Trigonal Zr4TiNbN6 from first principles

The starting structure is that of ZrN (Fm-3m), with 1/6 of the Zr replaced by Nb and 1/6 of the Zr replaced by Ti in one ordered arrangement.

Structure relaxed by r2SCAN in our DFT code. Relaxed separately: PBEsol (our DFT code) and the machine-learned potential SevenNet-0.

Computing times, on virtual CPUs of a shared AMD EPYC server
Method | k-points | One run
r2SCAN (our DFT code) | 13×13×2 | 78 s on 1 CPU
r2SCAN (GPAW) | 13×13×2 | not given
PBEsol (our DFT code) | 13×13×2 | 44 s on 1 CPU
r2SCAN-L (VASP) | 13×13×2 | not given
MS2 (VASP) | 13×13×2 | not given
HSE06 (our DFT code) | 12×12×2 | 87 s on 6 CPUs
SevenNet-0 | n/a | under 1 s on 1 CPU
One run is the wall time to compute the 12-atom cell from scratch, at fixed geometry with those k-points, plus any analysis of its bands, orbitals and charges, which differs between methods.

The density of states is a broadened average over interpolated bands, and can be 20% or more from the value at the Fermi level itself.

data_Zr4TiNbN6
_symmetry_space_group_name_H-M 'P3m1'
_symmetry_Int_Tables_number 156
_cell_length_a 3.186
_cell_length_b 3.186
_cell_length_c 15.565
_cell_angle_alpha 90
_cell_angle_beta 90
_cell_angle_gamma 120
loop_
_atom_site_label
_atom_site_fract_x
_atom_site_fract_y
_atom_site_fract_z
N1 0 0 0.0008
N2 0.3333 0.6667 0.174
N3 0.6667 0.3333 0.3451
N4 0 0 0.4946
N5 0.3333 0.6667 0.6567
N6 0.6667 0.3333 0.8274
Ti1 0.3333 0.6667 0.4231
Zr1 0.6667 0.3333 0.0871
Zr2 0 0 0.2594
Zr3 0 0 0.7418
Zr4 0.3333 0.6667 0.9146
Nb1 0.6667 0.3333 0.5754

At 0 K, SevenNet-0 finds it unstable, with imaginary vibration in a supercell of 48 atoms (down to 136i cm⁻¹).

Property | r2SCAN | PBEsol | SevenNet-0
Formation energy (eV/atom) | −1.786 | −1.785 | −1.570
Volume per atom (Å³) | 11.40 | 11.15 | 11.65
Bulk modulus (GPa) | n/a | 282 | 263
Density of states within 0.4 eV of E_F (states/eV per atom) | 0.35 | 0.35 | n/a
Shear modulus (GPa) | n/a | 161 | 91
Debye temperature from elasticity (K) | n/a | 694 | 533
Highest phonon at Γ (cm⁻¹) | n/a | 543 | 528

It has no band gap in r2SCAN. It has none in HSE06 either.